Relaxed structures: PdAl

A uniaxial stress strained PdAl along [111]. Positive strain is tensile. The atoms and the rest of the lattice relaxed, so that the only stress is the imposed one.

PdAl (Pm-3m), relaxed in rev-vdW-DF2 (VASP):
{"group": "Pm-3m", "cell": {"a": 3.061}, "sites": [["Al", "1b", 0.5, 0.5, 0.5], ["Pd", "1a", 0, 0, 0]]}

PdAl (Pm-3m), relaxed in rMS-RPBEl (VASP):
{"group": "Pm-3m", "cell": {"a": 3.059}, "sites": [["Al", "1b", 0.5, 0.5, 0.5], ["Pd", "1a", 0, 0, 0]]}

PdAl (Pm-3m), relaxed in r2SCAN+rVV10 (our DFT code):
{"group": "Pm-3m", "cell": {"a": 3.044}, "sites": [["Al", "1b", 0.5, 0.5, 0.5], ["Pd", "1a", 0, 0, 0]]}

PdAl (Pm-3m), relaxed in HISS (our DFT code):
{"group": "Pm-3m", "cell": {"a": 3.046}, "sites": [["Al", "1b", 0.5, 0.5, 0.5], ["Pd", "1a", 0, 0, 0]]}

PdAl (Pm-3m), -1% uniaxial strain along [111], relaxed in r2SCAN (our DFT code):
{"group": "R-3m", "cell": {"a": 4.327, "c": 5.233}, "sites": [["Al", "3b", 0, 0, 0.5], ["Pd", "3a", 0, 0, 0]]}

PdAl (Pm-3m), -1% uniaxial strain along [111], relaxed in PBEsol (GPAW):
{"group": "R-3m", "cell": {"a": 4.32, "c": 5.224}, "sites": [["Al", "3b", 0, 0, 0.5], ["Pd", "3a", 0, 0, 0]]}

PdAl (Pm-3m), -1% uniaxial strain along [111], relaxed in rev-vdW-DF2 (VASP):
{"group": "R-3m", "cell": {"a": 4.341, "c": 5.249}, "sites": [["Al", "3b", 0, 0, 0.5], ["Pd", "3a", 0, 0, 0]]}

PdAl (Pm-3m), -1% uniaxial strain along [111], relaxed in rMS-RPBEl (VASP):
{"group": "R-3m", "cell": {"a": 4.338, "c": 5.245}, "sites": [["Al", "3b", 0, 0, 0.5], ["Pd", "3a", 0, 0, 0]]}

PdAl (Pm-3m), -1% uniaxial strain along [111], relaxed in r2SCAN+rVV10 (our DFT code):
{"group": "R-3m", "cell": {"a": 4.315, "c": 5.219}, "sites": [["Al", "3b", 0, 0, 0.5], ["Pd", "3a", 0, 0, 0]]}

PdAl (Pm-3m), -1% uniaxial strain along [111], relaxed in HSE06 (our DFT code):
{"group": "R-3m", "cell": {"a": 4.33, "c": 5.232}, "sites": [["Al", "3b", 0, 0, 0.5], ["Pd", "3a", 0, 0, 0]]}

PdAl (Pm-3m), -1% uniaxial strain along [111], relaxed in HISS (our DFT code):
{"group": "R-3m", "cell": {"a": 4.323, "c": 5.223}, "sites": [["Al", "3b", 0, 0, 0.5], ["Pd", "3a", 0, 0, 0]]}

PdAl (Pm-3m), -0.5% uniaxial strain along [111], relaxed in r2SCAN (our DFT code):
{"group": "R-3m", "cell": {"a": 4.321, "c": 5.259}, "sites": [["Al", "3b", 0, 0, 0.5], ["Pd", "3a", 0, 0, 0]]}

PdAl (Pm-3m), -0.5% uniaxial strain along [111], relaxed in PBEsol (GPAW):
{"group": "R-3m", "cell": {"a": 4.314, "c": 5.25}, "sites": [["Al", "3b", 0, 0, 0.5], ["Pd", "3a", 0, 0, 0]]}

PdAl (Pm-3m), -0.5% uniaxial strain along [111], relaxed in rev-vdW-DF2 (VASP):
{"group": "R-3m", "cell": {"a": 4.335, "c": 5.275}, "sites": [["Al", "3b", 0, 0, 0.5], ["Pd", "3a", 0, 0, 0]]}

PdAl (Pm-3m), -0.5% uniaxial strain along [111], relaxed in rMS-RPBEl (VASP):
{"group": "R-3m", "cell": {"a": 4.332, "c": 5.272}, "sites": [["Al", "3b", 0, 0, 0.5], ["Pd", "3a", 0, 0, 0]]}

PdAl (Pm-3m), -0.5% uniaxial strain along [111], relaxed in r2SCAN+rVV10 (our DFT code):
{"group": "R-3m", "cell": {"a": 4.31, "c": 5.245}, "sites": [["Al", "3b", 0, 0, 0.5], ["Pd", "3a", 0, 0, 0]]}

PdAl (Pm-3m), -0.5% uniaxial strain along [111], relaxed in HSE06 (our DFT code):
{"group": "R-3m", "cell": {"a": 4.322, "c": 5.259}, "sites": [["Al", "3b", 0, 0, 0.5], ["Pd", "3a", 0, 0, 0]]}

PdAl (Pm-3m), -0.5% uniaxial strain along [111], relaxed in HISS (our DFT code):
{"group": "R-3m", "cell": {"a": 4.315, "c": 5.25}, "sites": [["Al", "3b", 0, 0, 0.5], ["Pd", "3a", 0, 0, 0]]}

PdAl (Pm-3m), +0.5% uniaxial strain along [111], relaxed in r2SCAN (our DFT code):
{"group": "R-3m", "cell": {"a": 4.31, "c": 5.312}, "sites": [["Al", "3b", 0, 0, 0.5], ["Pd", "3a", 0, 0, 0]]}

PdAl (Pm-3m), +0.5% uniaxial strain along [111], relaxed in PBEsol (GPAW):
{"group": "R-3m", "cell": {"a": 4.302, "c": 5.303}, "sites": [["Al", "3b", 0, 0, 0.5], ["Pd", "3a", 0, 0, 0]]}

PdAl (Pm-3m), +0.5% uniaxial strain along [111], relaxed in rev-vdW-DF2 (VASP):
{"group": "R-3m", "cell": {"a": 4.323, "c": 5.328}, "sites": [["Al", "3b", 0, 0, 0.5], ["Pd", "3a", 0, 0, 0]]}

PdAl (Pm-3m), +0.5% uniaxial strain along [111], relaxed in rMS-RPBEl (VASP):
{"group": "R-3m", "cell": {"a": 4.32, "c": 5.325}, "sites": [["Al", "3b", 0, 0, 0.5], ["Pd", "3a", 0, 0, 0]]}

PdAl (Pm-3m), +0.5% uniaxial strain along [111], relaxed in r2SCAN+rVV10 (our DFT code):
{"group": "R-3m", "cell": {"a": 4.299, "c": 5.298}, "sites": [["Al", "3b", 0, 0, 0.5], ["Pd", "3a", 0, 0, 0]]}

PdAl (Pm-3m), +0.5% uniaxial strain along [111], relaxed in HSE06 (our DFT code):
{"group": "R-3m", "cell": {"a": 4.309, "c": 5.311}, "sites": [["Al", "3b", 0, 0, 0.5], ["Pd", "3a", 0, 0, 0]]}

PdAl (Pm-3m), +0.5% uniaxial strain along [111], relaxed in HISS (our DFT code):
{"group": "R-3m", "cell": {"a": 4.301, "c": 5.302}, "sites": [["Al", "3b", 0, 0, 0.5], ["Pd", "3a", 0, 0, 0]]}

PdAl (Pm-3m), +1% uniaxial strain along [111], relaxed in r2SCAN (our DFT code):
{"group": "R-3m", "cell": {"a": 4.304, "c": 5.338}, "sites": [["Al", "3b", 0, 0, 0.5], ["Pd", "3a", 0, 0, 0]]}

PdAl (Pm-3m), +1% uniaxial strain along [111], relaxed in PBEsol (GPAW):
{"group": "R-3m", "cell": {"a": 4.297, "c": 5.329}, "sites": [["Al", "3b", 0, 0, 0.5], ["Pd", "3a", 0, 0, 0]]}

PdAl (Pm-3m), +1% uniaxial strain along [111], relaxed in rev-vdW-DF2 (VASP):
{"group": "R-3m", "cell": {"a": 4.317, "c": 5.355}, "sites": [["Al", "3b", 0, 0, 0.5], ["Pd", "3a", 0, 0, 0]]}

PdAl (Pm-3m), +1% uniaxial strain along [111], relaxed in rMS-RPBEl (VASP):
{"group": "R-3m", "cell": {"a": 4.315, "c": 5.351}, "sites": [["Al", "3b", 0, 0, 0.5], ["Pd", "3a", 0, 0, 0]]}

PdAl (Pm-3m), +1% uniaxial strain along [111], relaxed in r2SCAN+rVV10 (our DFT code):
{"group": "R-3m", "cell": {"a": 4.293, "c": 5.324}, "sites": [["Al", "3b", 0, 0, 0.5], ["Pd", "3a", 0, 0, 0]]}

PdAl (Pm-3m), +1% uniaxial strain along [111], relaxed in HSE06 (our DFT code):
{"group": "R-3m", "cell": {"a": 4.302, "c": 5.338}, "sites": [["Al", "3b", 0, 0, 0.5], ["Pd", "3a", 0, 0, 0]]}

PdAl (Pm-3m), +1% uniaxial strain along [111], relaxed in HISS (our DFT code):
{"group": "R-3m", "cell": {"a": 4.295, "c": 5.329}, "sites": [["Al", "3b", 0, 0, 0.5], ["Pd", "3a", 0, 0, 0]]}

PdAl (Pm-3m), +1% uniaxial strain along [111], other dimensions held, relaxed in r2SCAN (our DFT code):
{"group": "R-3m", "cell": {"a": 4.316, "c": 5.338}, "sites": [["Al", "3b", 0, 0, 0.5], ["Pd", "3a", 0, 0, 0]]}

PdAl (Pm-3m), +1% uniaxial strain along [111], other dimensions held, relaxed in PBEsol (GPAW):
{"group": "R-3m", "cell": {"a": 4.308, "c": 5.329}, "sites": [["Al", "3b", 0, 0, 0.5], ["Pd", "3a", 0, 0, 0]]}

PdAl (Pm-3m), +1% uniaxial strain along [111], other dimensions held, relaxed in rev-vdW-DF2 (VASP):
{"group": "R-3m", "cell": {"a": 4.329, "c": 5.355}, "sites": [["Al", "3b", 0, 0, 0.5], ["Pd", "3a", 0, 0, 0]]}

PdAl (Pm-3m), +1% uniaxial strain along [111], other dimensions held, relaxed in rMS-RPBEl (VASP):
{"group": "R-3m", "cell": {"a": 4.326, "c": 5.351}, "sites": [["Al", "3b", 0, 0, 0.5], ["Pd", "3a", 0, 0, 0]]}

PdAl (Pm-3m), +1% uniaxial strain along [111], other dimensions held, relaxed in r2SCAN+rVV10 (our DFT code):
{"group": "R-3m", "cell": {"a": 4.304, "c": 5.324}, "sites": [["Al", "3b", 0, 0, 0.5], ["Pd", "3a", 0, 0, 0]]}

PdAl (Pm-3m), +1% uniaxial strain along [111], other dimensions held, relaxed in HSE06 (our DFT code):
{"group": "R-3m", "cell": {"a": 4.315, "c": 5.338}, "sites": [["Al", "3b", 0, 0, 0.5], ["Pd", "3a", 0, 0, 0]]}

PdAl (Pm-3m), +1% uniaxial strain along [111], other dimensions held, relaxed in HISS (our DFT code):
{"group": "R-3m", "cell": {"a": 4.308, "c": 5.329}, "sites": [["Al", "3b", 0, 0, 0.5], ["Pd", "3a", 0, 0, 0]]}
